Computed properties of Hf3V3Al6C10 (P-3m1)

This crystal was derived from Hf3Zr3Al6C10 (P-3m1; itself made from Hf3Al3C5 by substitution) by replacing Zr by V.

How was it computed?
The geometry is from PBEsol (GPAW, 550 eV cutoff) under symmetry constraints. Values from the machine-learned potential SevenNet-l3i5 follow a separate relaxation.

Computing times, on virtual CPUs of a shared server
Method | k-points | One run
PBEsol (GPAW) | 10×10×1 | 2.7 min on 6 CPUs
SevenNet-l3i5 | n/a | 2.1 s on 1 CPU
One run is the wall time to compute the 22-atom cell from scratch, at fixed geometry with those k-points, plus any analysis of its bands, orbitals and charges, which differs between methods.

The density of states is a broadened average over interpolated bands, and can be 20% or more from the value at the Fermi level itself. The formation energy's elemental references include diamond-cubic C.

Where are the atoms?
The crystal is trigonal (P-3m1). Its primitive cell in fractional coordinates:
a, b, c = 3.262, 3.262, 25.974 Å; α, β, γ = 90°, 90°, 120°
C 0.6667 0.3333 0.5522
C 0 0 0.3417
C 0 0 0.8683
C 0.3333 0.6667 0.4478
C 0.3333 0.6667 0.0427
C 0.6667 0.3333 0.9573
C 0 0 0.1317
C 0 0 0.6583
C 0.3333 0.6667 0.2347
C 0.6667 0.3333 0.7653
Al 0.3333 0.6667 0.3125
Al 0.6667 0.3333 0.8442
Al 0 0 0.2315
Al 0.6667 0.3333 0.6875
Al 0.3333 0.6667 0.1558
Al 0 0 0.7685
V 0.6667 0.3333 0.0768
V 0.3333 0.6667 0.9232
V 0 0 0
Hf 0.6667 0.3333 0.3996
Hf 0.3333 0.6667 0.6004
Hf 0 0 0.5

What does the calculation predict?
Property | PBEsol | SevenNet-l3i5
Formation energy (eV/atom) | −0.368 | −0.444
Volume per atom (Å³) | 10.88 | 10.97
Bulk modulus (GPa) | n/a | 199
Density of states within 0.4 eV of E_F (states/eV per atom) | 0.24 | n/a

It has no band gap in PBEsol, and the states at the Fermi level are mainly V d.

What is known of its stability?
At 0 K, SevenNet-l3i5 finds no imaginary vibration at the zone centre.